Relaxed structures: GaAlAs2

Films of GaAlAs2 with (010) faces were cut to different thicknesses. Each has the bulk's composition, and bare surfaces. Indices refer to the conventional cell of the ordered crystal (Cm). On the cubic axes of the simpler crystal in which Al and Ga aren't told apart, (010) is of the type {110}. The in-plane lattice was held at the bulk's, and all atoms relaxed.

GaAlAs2 (Cm), relaxed in PBEsol (GPAW):
{"group": "Cm", "cell": {"a": 13.339, "b": 4.024, "c": 6.962, "beta": 100.07}, "sites": [["Al", "2a", 0.0001, 0, 0.9995], ["Al", "2a", 0.2501, 0, 0.7498], ["As", "2a", 0.1873, 0, 0.0618], ["As", "2a", 0.1877, 0.5, 0.5637], ["As", "2a", 0.4375, 0, 0.8132], ["As", "2a", 0.4375, 0.5, 0.3116], ["Ga", "2a", 0.2499, 0.5, 0.2505], ["Ga", "2a", 0.4999, 0, 0.4999]]}

The (010) surface of GaAlAs2 (Cm), 4.0 Å film, relaxed in PBEsol (GPAW):
16
Lattice="6.9631 0.0004 0 -2.3327 13.1338 0 0 0 15.0125" pbc="T T F"
As 1.346 0.955 6.237
As 1.33 10.788 6.247
As 5.988 4.249 6.257
As 3.662 7.516 6.267
Ga 0.963 12.996 7.238
Al 0.964 3.143 7.252
Al 5.614 6.439 7.272
Ga 3.292 9.727 7.253
Al 4.448 13.006 7.74
Ga 4.458 3.16 7.76
Ga 2.129 6.429 7.774
Al -0.203 9.71 7.76
As 4.828 0.949 8.746
As 2.497 4.221 8.765
As 0.179 7.522 8.776
As 4.822 10.816 8.755

The (010) surface of GaAlAs2 (Cm), 6.0 Å film, relaxed in PBEsol (GPAW):
24
Lattice="6.9631 0.0004 0 -2.3327 13.1338 0 0 0 17.0238" pbc="T T F"
As 1.135 0.809 6.268
As 5.776 4.089 6.254
As 3.45 7.364 6.261
As 1.126 10.653 6.272
Al 0.971 3.157 6.9
Al 5.62 6.434 6.894
Ga 3.296 9.72 6.893
Ga 0.966 13.009 6.901
Al 0.228 0.168 8.512
As 4.829 0.953 8.512
Ga 4.875 3.449 8.512
As 2.493 4.223 8.512
Ga 2.547 6.719 8.512
As 0.166 7.507 8.512
Al 0.209 10.003 8.512
As 4.815 10.805 8.512
Al 0.971 3.158 10.124
Al 5.62 6.434 10.13
Ga 3.296 9.72 10.131
Ga 0.966 13.009 10.123
As 1.135 0.809 10.756
As 5.776 4.089 10.77
As 3.45 7.364 10.764
As 1.126 10.653 10.752

The (010) surface of GaAlAs2 (Cm), 8.0 Å film, relaxed in PBEsol (GPAW):
32
Lattice="6.9631 0.0004 0 -2.3327 13.1338 0 0 0 19.0352" pbc="T T F"
As 1.142 0.813 6.234
As 5.772 4.088 6.239
As 3.45 7.364 6.247
As 1.135 10.657 6.24
Al 0.907 3.113 7.016
Al 5.556 6.389 7.017
Ga 3.246 9.683 6.999
Ga 0.916 12.972 7.001
Al 0.144 0.1 8.371
Ga 4.769 3.377 8.39
Ga 2.445 6.655 8.394
Al 0.128 9.944 8.376
As 4.774 0.904 8.571
As 2.43 4.182 8.582
As 0.106 7.475 8.58
As 4.763 10.765 8.569
As 1.273 0.908 10.455
As 5.929 4.198 10.466
As 3.608 7.471 10.464
As 1.263 10.748 10.453
Ga 3.611 0.088 10.642
Ga 3.603 9.944 10.646
Al 1.295 3.377 10.659
Al -1.023 6.667 10.664
Ga 4.413 3.117 12.037
Ga 2.082 6.405 12.034
Al -0.259 9.68 12.019
Al 4.39 12.956 12.018
As 4.617 0.797 12.789
As 2.302 4.09 12.796
As -0.024 7.379 12.801
As 4.606 10.655 12.796

The (010) surface of GaAlAs2 (Cm), 10.1 Å film, relaxed in PBEsol (GPAW):
40
Lattice="6.9631 0.0004 0 -2.3327 13.1338 0 0 0 21.0465" pbc="T T F"
As 1.099 0.779 6.266
As 5.733 4.057 6.257
As 3.416 7.34 6.265
As 1.097 10.631 6.273
Al 0.883 3.095 6.984
Al 5.536 6.371 6.98
Ga 3.223 9.666 6.977
Ga 0.889 12.955 6.985
Al 0.126 0.09 8.43
Ga 4.759 3.371 8.438
Ga 2.439 6.65 8.44
Al 0.114 9.935 8.432
As 4.762 0.902 8.523
As 2.423 4.178 8.513
As 0.103 7.468 8.511
As 4.753 10.758 8.52
Ga 3.567 0.06 10.523
As 1.22 0.872 10.523
Al 1.255 3.349 10.523
As 5.877 4.163 10.523
Al -1.062 6.638 10.523
As 3.556 7.433 10.523
Ga 3.56 9.914 10.523
As 1.212 10.711 10.523
As 4.762 0.902 12.524
As 2.423 4.178 12.533
As 0.103 7.468 12.536
As 4.753 10.758 12.526
Al 0.126 0.09 12.617
Ga 4.759 3.371 12.609
Ga 2.439 6.65 12.607
Al 0.114 9.935 12.614
Al 0.884 3.095 14.063
Al 5.536 6.37 14.066
Ga 3.223 9.666 14.07
Ga 0.889 12.954 14.062
As 1.099 0.779 14.78
As 5.734 4.057 14.789
As 3.416 7.34 14.781
As 1.097 10.631 14.774
